Relaxed structures: PtNi3GeSi3

In PtNi3GeSi3, every Pt atom was replaced by Ru, Pd or Ir. Each began in the structure of PtNi3GeSi3, and the atoms and the lattice relaxed within its symmetry.

RuNi3GeSi3 (Pm), relaxed in PBE (VASP):
{"group": "Pm", "cell": {"a": 5.509, "b": 3.102, "c": 6.066, "beta": 90.09}, "sites": [["Ge", "1a", 0.1853, 0, 0.5767], ["Ni", "1a", 0.003, 0, 0.1845], ["Ni", "1b", 0.5101, 0.5, 0.7007], ["Ni", "1b", 0.9837, 0.5, 0.814], ["Ru", "1a", 0.5075, 0, 0.3051], ["Si", "1a", 0.682, 0, 0.934], ["Si", "1b", 0.3108, 0.5, 0.0528], ["Si", "1b", 0.8177, 0.5, 0.4322]]}

PdNi3GeSi3 (Pm), relaxed in PBE (VASP):
{"group": "Pm", "cell": {"a": 5.378, "b": 3.399, "c": 5.839, "beta": 90.06}, "sites": [["Ge", "1a", 0.1777, 0, 0.4045], ["Ni", "1a", 0.0035, 0, 0.8173], ["Ni", "1b", 0.506, 0.5, 0.3016], ["Ni", "1b", 0.9796, 0.5, 0.1827], ["Pd", "1a", 0.5096, 0, 0.6942], ["Si", "1a", 0.6868, 0, 0.0884], ["Si", "1b", 0.3051, 0.5, 0.9356], ["Si", "1b", 0.8318, 0.5, 0.5758]]}

IrNi3GeSi3 (Pm), relaxed in PBE (VASP):
{"group": "Pm", "cell": {"a": 5.336, "b": 3.377, "c": 5.879, "beta": 90.34}, "sites": [["Ge", "1a", 0.1794, 0, 0.5915], ["Ir", "1a", 0.5083, 0, 0.3043], ["Ni", "1a", 0.0051, 0, 0.1854], ["Ni", "1b", 0.5059, 0.5, 0.6989], ["Ni", "1b", 0.9835, 0.5, 0.8149], ["Si", "1a", 0.6833, 0, 0.9187], ["Si", "1b", 0.3144, 0.5, 0.0654], ["Si", "1b", 0.82, 0.5, 0.4209]]}
